Relaxed structures: BeZn5S3Se3

In BeZn5S3Se3, one S atom in 9 (site 2 of 3) was replaced by As, Br or Te. All runs used one cell of 36 atoms, in which the atoms and the lattice relaxed.

BeZn5S3Se3 (Cm), relaxed in r2SCAN:
{"group": "Cm", "cell": {"a": 16.78, "b": 3.845, "c": 7.701, "beta": 103.31}, "sites": [["Be", "2a", 0.3349, 0, 0.1669], ["S", "2a", 0.2643, 0.5, 0.1301], ["S", "2a", 0.4083, 0, 0.9735], ["S", "2a", 0.4104, 0, 0.436], ["Se", "2a", 0.0775, 0, 0.7936], ["Se", "2a", 0.0859, 0, 0.2877], ["Se", "2a", 0.2518, 0.5, 0.6286], ["Zn", "2a", 0.1698, 0.5, 0.8514], ["Zn", "2a", 0.1753, 0.5, 0.3216], ["Zn", "2a", 0.3397, 0, 0.6692], ["Zn", "2a", 0.4892, 0.5, 0.0035], ["Zn", "2a", 0.4935, 0.5, 0.4878]]}

As substituting for S (site 2 of 3) in BeZn5S3Se3 (Cm), 1 in 9, spin-polarized, relaxed in r2SCAN:
36
Lattice="1.7493 3.8702 -7.5483 6.6069 1.9357 7.5597 8.3503 -5.7971 0.014" pbc="T T T"
Be 7.045 0.016 -6.251
Se 11.02 -1.915 -5.338
Zn 4.087 1.934 -5.116
S 7.825 0.054 -4.229
Zn 9.1 -1.859 -3.807
Se 4.833 1.932 -2.811
Zn 6.239 0.012 -2.477
Zn 6.241 3.861 -2.527
Se 10.032 -1.901 -1.527
Se 1.666 -0.031 -1.546
Se 10.012 1.947 -1.549
Zn 11.46 0.031 -1.104
Zn 3.07 1.924 -1.136
S 6.883 3.868 -0.261
S 6.869 0.001 -0.198
S 6.887 -3.86 -0.123
Zn 8.167 1.935 0.044
Zn 8.186 -1.914 0.052
Zn 16.532 -0.008 0.073
S 4.174 1.916 0.942
S 4.176 -1.938 0.99
S 12.537 0.034 0.978
Be 13.655 -1.934 1.169
Be 5.294 -0.005 1.248
Se 9.296 -1.923 2.193
Se 9.261 1.929 2.197
Zn 10.733 -3.856 2.437
Zn 10.733 0.008 2.447
As 14.452 -1.92 3.279
S 6.076 -0.044 3.273
Zn 7.397 -1.927 3.7
Zn 7.345 1.861 3.735
Se 11.477 -3.844 4.75
Se 11.487 -0.013 4.759
Zn 12.913 -1.937 5.187
Zn 9.721 -0.01 6.453

As substituting for S (site 2 of 3) in BeZn5S3Se3 (Cm), 1 in 9, spin-polarized, relaxed in PBEsol (doubtful):
36
Lattice="1.7466 3.8314 -7.4935 6.603 1.9117 7.504 8.339 -5.7277 0.02" pbc="T T T"
Be 7.034 0.016 -6.198
Se 11.02 -1.876 -5.305
Zn 4.093 1.919 -5.083
S 7.825 0.039 -4.192
Zn 9.124 -1.864 -3.782
Se 4.832 1.916 -2.79
Zn 6.243 0.009 -2.46
Zn 6.248 3.832 -2.508
Se 10.016 -1.883 -1.508
Se 1.663 -0.029 -1.536
Se 9.992 1.933 -1.532
Zn 11.44 0.034 -1.081
Zn 3.075 1.9 -1.122
S 6.866 3.832 -0.254
S 6.857 0.003 -0.194
S 6.858 -3.818 -0.132
Zn 8.164 -1.901 0.047
Zn 8.149 1.92 0.047
Zn 16.508 0.003 0.072
S 4.181 1.897 0.937
S 4.186 -1.915 0.993
S 12.524 0.039 0.981
Be 13.621 -1.905 1.18
Be 5.287 0.001 1.245
Se 9.276 -1.899 2.177
Se 9.265 1.909 2.175
Zn 10.735 -3.801 2.422
Zn 10.729 0.004 2.436
As 14.418 -1.893 3.265
S 6.078 -0.022 3.253
Zn 7.385 -1.903 3.677
Zn 7.369 1.873 3.7
Se 11.434 -3.805 4.727
Se 11.45 -0.006 4.736
Zn 12.9 -1.917 5.115
Zn 9.712 -0.011 6.425

As substituting for S (site 2 of 3) in BeZn5S3Se3 (Cm), 1 in 9, spin-polarized, relaxed in HSE06:
36
Lattice="1.7481 3.8915 -7.5917 6.6347 1.9457 7.6103 8.3805 -5.8335 0.0201" pbc="T T T"
Be 7.066 0.016 -6.283
Se 11.052 -1.934 -5.349
Zn 4.101 1.941 -5.143
S 7.837 0.057 -4.261
Zn 9.115 -1.854 -3.812
Se 4.844 1.942 -2.824
Zn 6.252 0.016 -2.484
Zn 6.258 3.877 -2.538
Se 10.041 1.955 -1.554
Se 10.065 -1.912 -1.526
Se 1.667 -0.037 -1.549
Zn 11.502 0.032 -1.11
Zn 3.074 1.931 -1.14
S 6.897 3.888 -0.253
S 6.884 0 -0.186
S 6.917 -3.883 -0.095
Zn 8.219 -1.917 0.071
Zn 16.591 -0.02 0.102
Zn 8.194 1.944 0.059
S 4.199 1.925 0.944
S 4.203 -1.952 0.998
S 12.594 0.033 0.982
Be 13.693 -1.946 1.167
Be 5.316 -0.009 1.258
Se 9.339 -1.937 2.216
Se 9.294 1.936 2.223
Zn 10.777 -3.885 2.45
Zn 10.779 0.007 2.46
As 14.515 -1.94 3.269
S 6.091 -0.053 3.281
Zn 7.425 -1.94 3.721
Zn 7.363 1.852 3.769
Se 11.537 -3.867 4.777
Se 11.541 -0.018 4.79
Zn 12.933 -1.947 5.276
Zn 9.76 -0.014 6.499

Br substituting for S (site 2 of 3) in BeZn5S3Se3 (Cm), 1 in 9, relaxed in r2SCAN:
36
Lattice="1.7876 3.8648 -7.6362 6.6057 1.9192 7.6065 8.4054 -5.8017 -0.0224" pbc="T T T"
Be 7.103 0.006 -6.306
Se 11.149 -1.933 -5.495
Zn 4.169 1.924 -5.168
S 7.861 0.012 -4.274
Zn 9.386 -1.682 -3.878
Se 13.265 -0.014 -2.893
Se 4.886 1.921 -2.857
Zn 6.295 3.869 -2.599
Zn 6.279 -0.021 -2.494
Se 10.05 -1.949 -1.567
Se 1.651 -0.008 -1.56
Se 10.049 1.933 -1.618
Zn 11.496 0.001 -1.189
Zn 3.116 1.92 -1.185
S 6.901 3.851 -0.315
S 6.889 -0.005 -0.21
S 6.895 -3.861 -0.053
Zn 8.198 -1.922 0.036
Zn 16.587 -0.017 -0.023
Zn 8.207 1.919 -0.014
Be 13.656 -1.942 0.95
S 12.591 -0.025 0.92
S 4.19 1.94 0.927
S 4.201 -1.944 1
Be 5.329 -0.02 1.235
Se 9.35 1.9 2.128
Se 9.312 -1.939 2.18
Zn 10.793 -3.842 2.403
Zn 10.797 -0.043 2.43
Br 14.562 -1.939 3.146
S 6.092 -0.025 3.263
Zn 7.407 -1.938 3.705
Zn 7.573 1.695 3.737
Se 11.49 -0.036 4.771
Zn 12.824 -1.968 5.329
Zn 9.735 -0.01 6.486

Br substituting for S (site 2 of 3) in BeZn5S3Se3 (Cm), 1 in 9, relaxed in PBEsol (doubtful: it relaxed to a cell whose proportions differ from the given one's by over 8%):
36
Lattice="1.7745 3.8437 -7.5795 6.5702 1.9055 7.5513 8.3591 -5.7699 -0.0187" pbc="T T T"
Be 7.055 0.002 -6.263
Se 11.087 -1.927 -5.453
Zn 4.15 1.912 -5.135
S 7.817 0.014 -4.248
Zn 9.329 -1.677 -3.846
Se 13.186 -0.026 -2.869
Se 4.858 1.911 -2.834
Zn 6.269 3.842 -2.574
Zn 6.251 -0.017 -2.478
Se 9.993 1.92 -1.604
Se 9.999 -1.94 -1.547
Se 1.646 -0.009 -1.543
Zn 11.432 0.001 -1.168
Zn 3.102 1.908 -1.167
S 6.86 3.827 -0.302
S 6.848 -0.005 -0.209
S 6.858 -3.84 -0.066
Zn 8.149 -1.91 0.034
Zn 16.49 -0.022 -0.02
Zn 8.157 1.906 -0.015
S 12.532 -0.022 0.919
S 4.179 1.922 0.927
S 4.19 -1.936 0.992
Be 13.579 -1.933 0.967
Be 5.293 -0.018 1.226
Se 9.299 1.888 2.112
Se 9.265 -1.932 2.163
Zn 10.736 -3.827 2.381
Zn 10.737 -0.042 2.403
Br 14.461 -1.93 3.156
S 6.058 -0.029 3.237
Zn 7.367 -1.926 3.676
Zn 7.524 1.689 3.71
Se 11.42 -0.028 4.733
Zn 12.725 -1.957 5.288
Zn 9.681 -0.015 6.448

Br substituting for S (site 2 of 3) in BeZn5S3Se3 (Cm), 1 in 9, relaxed in HSE06:
36
Lattice="1.7876 3.8847 -7.6442 6.6887 1.9403 7.6395 8.4768 -5.8257 -0.0028" pbc="T T T"
Be 7.171 0.011 -6.325
Se 11.24 -1.935 -5.473
Zn 4.211 1.939 -5.175
S 7.929 0.016 -4.301
Zn 9.448 -1.698 -3.864
Se 13.376 -0.018 -2.865
Se 4.928 1.941 -2.85
Zn 6.354 3.885 -2.572
Zn 6.337 -0.003 -2.501
Se 10.141 1.951 -1.593
Se 10.145 -1.945 -1.547
Se 1.669 -0.005 -1.548
Zn 3.148 1.937 -1.166
Zn 11.598 0.009 -1.144
S 6.96 3.878 -0.26
S 6.952 0.002 -0.196
S 6.962 -3.881 -0.085
Zn 16.745 -0.013 0.035
Zn 8.283 1.933 0.013
Zn 8.278 -1.921 0.053
S 4.26 1.96 0.948
S 4.27 -1.946 1.007
Be 13.776 -1.943 1.006
S 12.738 -0.014 0.961
Be 5.397 -0.011 1.251
Se 9.408 -1.94 2.202
Se 9.452 1.931 2.156
Zn 10.897 -3.853 2.419
Zn 10.897 -0.029 2.436
Br 14.664 -1.943 3.261
S 6.159 -0.015 3.279
Zn 7.48 -1.942 3.727
Zn 7.665 1.699 3.769
Se 11.586 0.014 4.798
Zn 12.834 -1.946 5.379
Zn 9.828 -0.003 6.54

Te substituting for S (site 2 of 3) in BeZn5S3Se3 (Cm), 1 in 9, relaxed in r2SCAN:
36
Lattice="1.7766 3.8702 -7.5555 6.6722 1.936 7.5582 8.4492 -5.8068 0.0017" pbc="T T T"
Be 7.143 0.011 -6.251
Se 11.211 -1.906 -5.402
Zn 4.158 1.933 -5.119
S 7.927 0.036 -4.226
Zn 9.382 -1.763 -3.817
Se 13.31 -0.021 -2.805
Se 4.909 1.933 -2.819
Zn 6.319 3.879 -2.553
Zn 6.308 -0.006 -2.488
Se 10.111 1.95 -1.563
Se 10.144 -1.918 -1.505
Se 1.684 -0.033 -1.519
Zn 3.116 1.917 -1.166
Zn 11.551 0.025 -1.114
S 6.952 3.871 -0.279
S 6.948 -0.003 -0.205
S 6.94 -3.868 -0.121
Zn 8.26 -1.93 0.044
Zn 16.697 -0.005 0.043
Zn 8.253 1.934 0.023
S 12.673 0.017 0.948
S 4.221 1.926 0.916
S 4.236 -1.942 1.001
Be 13.742 -1.936 1.054
Be 5.37 -0.012 1.241
Se 9.435 1.903 2.139
Se 9.388 -1.935 2.183
Zn 10.872 -3.843 2.405
Zn 10.868 -0.028 2.427
Te 14.626 -1.937 3.336
S 6.158 -0.036 3.268
Zn 7.471 -1.932 3.69
Zn 7.606 1.758 3.721
Se 11.534 0.022 4.774
Zn 12.85 -1.938 5.231
Zn 9.797 -0.005 6.481

Te substituting for S (site 2 of 3) in BeZn5S3Se3 (Cm), 1 in 9, relaxed in PBEsol (doubtful: it relaxed to a cell whose proportions differ from the given one's by over 8%):
36
Lattice="1.7662 3.8453 -7.5063 6.6318 1.9236 7.5088 8.3986 -5.7697 0.0013" pbc="T T T"
Be 7.093 0.009 -6.209
Se 11.147 -1.893 -5.369
Zn 4.138 1.921 -5.089
S 7.879 0.034 -4.2
Zn 9.327 -1.749 -3.794
Se 13.228 -0.022 -2.788
Se 4.88 1.921 -2.8
Zn 6.275 -0.007 -2.471
Zn 6.288 3.855 -2.537
Se 10.048 1.938 -1.551
Se 10.081 -1.907 -1.494
Se 1.67 -0.033 -1.507
Zn 3.096 1.903 -1.155
Zn 11.481 0.026 -1.103
S 6.908 3.846 -0.276
S 6.902 -0.003 -0.203
S 6.895 -3.843 -0.116
Zn 8.203 -1.918 0.043
Zn 16.589 -0.005 0.043
Zn 8.197 1.921 0.023
S 12.608 0.018 0.942
S 4.205 1.912 0.909
S 4.219 -1.93 0.996
Be 13.654 -1.923 1.044
Be 5.331 -0.01 1.232
Se 9.381 1.89 2.124
Se 9.334 -1.923 2.168
Zn 10.814 -3.817 2.384
Zn 10.81 -0.029 2.406
S 6.12 -0.035 3.243
Te 14.537 -1.925 3.307
Zn 7.424 -1.92 3.664
Zn 7.561 1.744 3.695
Se 11.462 0.023 4.742
Zn 12.775 -1.925 5.2
Zn 9.737 -0.005 6.444

Te substituting for S (site 2 of 3) in BeZn5S3Se3 (Cm), 1 in 9, relaxed in HSE06:
36
Lattice="1.7848 3.8871 -7.5917 6.7056 1.9445 7.5952 8.4905 -5.8319 0.0025" pbc="T T T"
Be 7.182 0.012 -6.282
Se 11.268 -1.914 -5.427
Zn 4.185 1.942 -5.145
S 7.96 0.035 -4.26
Zn 9.425 -1.773 -3.839
Se 13.374 -0.019 -2.818
Se 4.932 1.942 -2.832
Zn 6.345 3.896 -2.565
Zn 6.334 -0.007 -2.501
Se 10.156 1.958 -1.569
Se 10.19 -1.926 -1.512
Se 1.689 -0.032 -1.525
Zn 3.133 1.926 -1.166
Zn 11.609 0.025 -1.117
S 6.975 3.888 -0.271
S 6.971 -0.003 -0.198
S 6.965 -3.885 -0.114
Zn 8.298 -1.937 0.049
Zn 16.775 -0.006 0.05
Zn 8.289 1.943 0.029
S 4.256 1.936 0.924
S 4.27 -1.95 1.007
S 12.749 0.015 0.956
Be 13.813 -1.944 1.065
Be 5.402 -0.013 1.249
Se 9.437 -1.943 2.194
Se 9.484 1.912 2.151
Zn 10.931 -3.859 2.416
Zn 10.927 -0.028 2.438
Te 14.693 -1.945 3.341
S 6.183 -0.034 3.273
Zn 7.505 -1.941 3.703
Zn 7.642 1.769 3.737
Se 11.591 0.021 4.797
Zn 12.914 -1.946 5.256
Zn 9.846 -0.005 6.514
